Relaxed structures: ScNi9In2

In ScNi9In2, one In atom in 6 was replaced by Ga or Pb. All runs used one cell of 36 atoms, in which the atoms and the lattice relaxed.

ScNi9In2 (C2/m), spin-polarized, relaxed in r2SCAN:
{"group": "C2/m", "cell": {"a": 8.308, "b": 4.798, "c": 8.292, "beta": 109.5}, "sites": [["In", "4i", 0.139, 0, 0.4171], ["Ni", "2d", 0, 0.5, 0.5], ["Ni", "4i", 0.0839, 0.5, 0.2479], ["Ni", "4i", 0.1662, 0.5, 0.9982], ["Ni", "8j", 0.168, 0.248, 0.752], ["Sc", "2a", 0, 0, 0]]}

ScNi9In2 (C2/m), spin-polarized, relaxed in PBEsol:
{"group": "C2/m", "cell": {"a": 8.265, "b": 4.77, "c": 8.273, "beta": 109.45}, "sites": [["In", "4i", 0.1389, 0, 0.4167], ["Ni", "2d", 0, 0.5, 0.5], ["Ni", "4i", 0.0843, 0.5, 0.2487], ["Ni", "4i", 0.1663, 0.5, 0.9986], ["Ni", "8j", 0.1678, 0.2479, 0.7512], ["Sc", "2a", 0, 0, 0]]}

Ga substituting for In in ScNi9In2 (C2/m), 1 in 6, spin-polarized, relaxed in r2SCAN:
36
Lattice="-7.1677 4.1383 -0.0011 -7.1688 -4.1402 -0.0005 -2.3884 1.3789 7.8075" pbc="T T T"
Ni -7.169 -1.378 0.014
Sc -9.557 -0.002 0.01
Sc -4.778 -0.001 0.01
Ni -9.56 2.757 0.014
Ni -4.779 2.759 0.035
Ni -8.34 2.086 1.95
Ni -8.357 -2.103 1.951
Ni -5.978 -2.099 1.95
Ni -11.977 0.013 1.958
Ni -7.17 0.006 1.951
Ni -2.358 0.01 1.952
Ni -10.759 2.066 1.951
Ni -6.001 2.087 1.959
Ni -3.575 2.064 1.958
Ga -7.168 4.139 3.042
In -9.558 -0.001 3.265
In -4.779 -0.001 3.266
Ni -7.167 -1.423 3.912
Ni -9.52 2.778 3.912
Ni -4.816 2.78 3.915
In -11.995 1.35 4.524
In -7.167 1.434 4.524
In -2.339 1.35 4.52
Ni -10.741 -0.69 5.864
Ni -8.369 -0.684 5.864
Ni -5.965 -0.682 5.863
Ni -14.336 1.362 5.893
Ni -9.56 1.367 5.862
Ni -4.774 1.369 5.865
Ni -10.761 3.449 5.864
Ni -8.348 3.456 5.894
Ni -5.987 3.457 5.895
Ni -7.162 -1.374 7.802
Sc -2.389 1.379 7.793
Ni -9.56 2.749 7.801
Ni -4.776 2.757 7.803

Ga substituting for In in ScNi9In2 (C2/m), 1 in 6, spin-polarized, relaxed in PBEsol:
36
Lattice="-7.1316 4.1174 0.0007 -7.1309 -4.1162 0.0004 -2.3778 1.3728 7.7931" pbc="T T T"
Ni -7.131 -1.368 0.013
Sc -9.508 0.001 0.009
Sc -4.754 0.001 0.008
Ni -9.512 2.744 0.013
Ni -4.751 2.743 0.033
Ni -8.314 -2.089 1.954
Ni -5.946 -2.085 1.953
Ni -11.913 0.016 1.96
Ni -7.133 0.008 1.957
Ni -2.348 0.011 1.953
Ni -10.705 2.057 1.957
Ni -8.298 2.075 1.954
Ni -5.97 2.076 1.96
Ni -3.556 2.053 1.962
Ga -7.131 4.117 3.043
In -9.508 0.001 3.259
In -4.754 0 3.259
Ni -7.131 -1.412 3.905
Ni -9.473 2.766 3.906
Ni -4.789 2.765 3.908
In -11.934 1.346 4.521
In -2.33 1.345 4.516
In -7.132 1.428 4.52
Ni -10.686 -0.684 5.849
Ni -8.327 -0.676 5.848
Ni -5.936 -0.676 5.845
Ni -9.514 1.363 5.846
Ni -4.75 1.363 5.849
Ni -10.709 3.433 5.849
Ni -14.264 1.359 5.88
Ni -8.308 3.44 5.879
Ni -5.958 3.44 5.876
Ni -7.126 -1.362 7.792
Sc -2.378 1.373 7.778
Ni -9.515 2.736 7.792
Ni -4.755 2.745 7.792

Ga substituting for In in ScNi9In2 (C2/m), 1 in 6, spin-polarized, relaxed in HSEsol (doubtful):
36
Lattice="-7.1705 4.1399 -0.0116 -7.1778 -4.1525 -0.0058 -2.3807 1.3745 7.9107" pbc="T T T"
Ni -7.136 -1.364 -0.001
Sc -9.607 -0.051 -0.004
Sc -4.767 0.052 0.001
Ni -2.438 1.408 -0.001
Ni -9.564 2.71 -0.007
Ni -4.785 2.763 0.058
Ni -8.362 -2.121 1.972
Ni -5.958 -2.098 2.009
Ni -12 0.014 1.998
Ni -7.145 -0.002 1.969
Ni -2.352 0.009 1.978
Ni -10.749 2.036 1.963
Ni -8.34 2.057 2.003
Ni -6.019 2.093 2.004
Ni -3.583 2.069 2.031
Ga -7.149 4.127 3
In -9.55 -0.026 3.265
In -4.76 -0.009 3.271
Ni -7.156 -1.515 3.97
Ni -9.444 2.803 3.965
Ni -4.811 2.778 3.986
In -12.01 1.32 4.596
In -2.318 1.339 4.578
In -7.156 1.449 4.602
Ni -10.708 -0.745 5.933
Ni -8.36 -0.646 5.864
Ni -5.992 -0.641 5.917
Ni -9.618 1.357 5.911
Ni -4.716 1.353 5.939
Ni -10.799 3.41 5.858
Ni -14.333 1.338 6.014
Ni -8.333 3.451 6.019
Ni -5.993 3.46 5.96
Ni -7.212 -1.353 7.887
Sc -2.419 1.396 7.852
Ni -9.612 2.77 7.881

Pb substituting for In in ScNi9In2 (C2/m), 1 in 6, spin-polarized, relaxed in r2SCAN:
36
Lattice="-7.2194 4.1681 -0.0002 -7.2202 -4.1695 -0.0001 -2.4063 1.3893 7.8306" pbc="T T T"
Ni -7.221 -1.385 0.012
Sc -9.628 -0.001 0.019
Sc -4.813 0.001 0.019
Ni -9.632 2.777 0.012
Ni -4.807 2.775 0.007
Ni -8.445 -2.062 1.931
Ni -5.995 -2.061 1.928
Ni -12.001 0.006 1.925
Ni -7.221 0.015 1.943
Ni -2.438 0.007 1.931
Ni -10.844 2.077 1.943
Ni -8.433 2.053 1.928
Ni -6.006 2.053 1.925
Ni -3.597 2.077 1.941
Pb -7.217 4.167 3.222
In -9.627 0.002 3.27
In -4.816 -0.001 3.27
Ni -7.219 -1.357 3.918
Ni -9.654 2.761 3.918
Ni -4.787 2.764 3.917
In -12.005 1.404 4.598
In -7.219 1.357 4.598
In -2.434 1.405 4.577
Ni -10.826 -0.681 5.896
Ni -8.439 -0.703 5.896
Ni -6.001 -0.702 5.896
Ni -14.44 1.379 5.89
Ni -9.613 1.379 5.896
Ni -4.824 1.379 5.896
Ni -10.831 3.491 5.896
Ni -8.415 3.479 5.89
Ni -6.023 3.477 5.89
Ni -7.221 -1.393 7.817
Sc -2.404 1.388 7.781
Ni -9.625 2.78 7.817
Ni -4.811 2.778 7.818

Pb substituting for In in ScNi9In2 (C2/m), 1 in 6, spin-polarized, relaxed in PBEsol:
36
Lattice="-7.181 4.1459 -0.0003 -7.1799 -4.1441 -0.0002 -2.3934 1.3818 7.8149" pbc="T T T"
Ni -7.181 -1.378 0.008
Sc -9.576 0 0.02
Sc -4.787 0.003 0.02
Ni -9.577 2.764 0.008
Ni -4.784 2.762 0.003
Ni -8.398 -2.051 1.933
Ni -5.963 -2.052 1.93
Ni -11.939 0.009 1.927
Ni -7.181 0.017 1.943
Ni -2.422 0.008 1.933
Ni -8.384 2.046 1.93
Ni -5.976 2.045 1.927
Ni -10.785 2.066 1.943
Ni -3.577 2.065 1.942
Pb -7.177 4.144 3.223
In -9.574 0.004 3.259
In -4.79 -0.001 3.259
Ni -7.179 -1.349 3.909
Ni -9.601 2.747 3.909
Ni -4.763 2.75 3.908
In -11.94 1.399 4.592
In -7.181 1.35 4.592
In -2.422 1.398 4.57
Ni -10.767 -0.674 5.877
Ni -8.394 -0.698 5.877
Ni -5.968 -0.696 5.879
Ni -14.362 1.374 5.871
Ni -9.561 1.373 5.879
Ni -4.799 1.372 5.877
Ni -10.773 3.474 5.877
Ni -8.37 3.461 5.871
Ni -5.991 3.459 5.874
Ni -7.183 -1.383 7.803
Sc -2.391 1.38 7.768
Ni -9.574 2.768 7.803
Ni -4.783 2.762 7.805
